Relaxed structures: HfZr2Zn3

The Zr and Hf atoms of HfZr2Zn3 were arranged in different patterns on the sites that they share. All patterns used one cell of 12 atoms with 6 of these sites, and the atoms and the lattice relaxed.

HfZr2Zn3 (P4/mmm), relaxed in PBEsol (GPAW):
{"group": "P4/mmm", "cell": {"a": 3.278, "c": 9.845}, "sites": [["Hf", "1a", 0, 0, 0], ["Zn", "1d", 0.5, 0.5, 0.5], ["Zn", "2h", 0.5, 0.5, 0.1625], ["Zr", "2g", 0, 0, 0.3323]]}

HfZr2Zn3 (I4/mmm), I4/mmm order with 67% unlike pairs, relaxed in PBEsol (GPAW):
{"group": "I4/mmm", "cell": {"a": 4.639, "c": 19.663}, "sites": [["Hf", "4e", 0, 0, 0.3339], ["Zn", "4d", 0, 0.5, 0.25], ["Zn", "8g", 0, 0.5, 0.0844], ["Zr", "2a", 0, 0, 0], ["Zr", "2b", 0, 0, 0.5], ["Zr", "4e", 0, 0, 0.1678]]}

HfZr2Zn3 (I4/mmm), I4/mmm order with 56% unlike pairs, relaxed in r2SCAN (VASP):
{"group": "I4/mmm", "cell": {"a": 4.675, "c": 19.865}, "sites": [["Hf", "4e", 0, 0, 0.4181], ["Zn", "4c", 0, 0.5, 0], ["Zn", "8g", 0, 0.5, 0.1652], ["Zr", "4e", 0, 0, 0.0839], ["Zr", "4e", 0, 0, 0.252]]}

HfZr2Zn3 (I4/mmm), I4/mmm order with 56% unlike pairs, relaxed in PBEsol (GPAW):
{"group": "I4/mmm", "cell": {"a": 4.639, "c": 19.665}, "sites": [["Hf", "4e", 0, 0, 0.4178], ["Zn", "4c", 0, 0.5, 0], ["Zn", "8g", 0, 0.5, 0.1656], ["Zr", "4e", 0, 0, 0.0839], ["Zr", "4e", 0, 0, 0.2518]]}
